Relaxed structures: Cu3AsS4

In Cu3AsS4, every As atom was replaced by Sb or Bi. Each began in the structure of Cu3AsS4, and the atoms and the lattice relaxed within its symmetry.

Cu3AsS4 (P-43m), relaxed in r2SCAN (VASP):
{"group": "P-43m", "cell": {"a": 5.258}, "sites": [["As", "1a", 0, 0, 0], ["Cu", "3c", 0, 0.5, 0.5], ["S", "4e", 0.2523, 0.2523, 0.2523]]}

Cu3SbS4 (P-43m), relaxed in PBEsol (VASP):
{"group": "P-43m", "cell": {"a": 5.338}, "sites": [["Cu", "3c", 0, 0.5, 0.5], ["S", "4e", 0.2671, 0.2671, 0.2671], ["Sb", "1a", 0, 0, 0]]}

Cu3BiS4 (P-43m), relaxed in PBEsol (VASP):
{"group": "P-43m", "cell": {"a": 5.405}, "sites": [["Bi", "1a", 0, 0, 0], ["Cu", "3c", 0, 0.5, 0.5], ["S", "4e", 0.2768, 0.2768, 0.2768]]}

Cu3SbS4 (P-43m), held on the lattice of Cu3AsS4, relaxed in r2SCAN (VASP):
{"group": "P-43m", "cell": {"a": 5.258}, "sites": [["Cu", "3c", 0, 0.5, 0.5], ["S", "4e", 0.2644, 0.2644, 0.2644], ["Sb", "1a", 0, 0, 0]]}

Cu3SbS4 (P-43m), held on the lattice of Cu3AsS4, relaxed in PBEsol (VASP):
{"group": "P-43m", "cell": {"a": 5.231}, "sites": [["Cu", "3c", 0, 0.5, 0.5], ["S", "4e", 0.2678, 0.2678, 0.2678], ["Sb", "1a", 0, 0, 0]]}
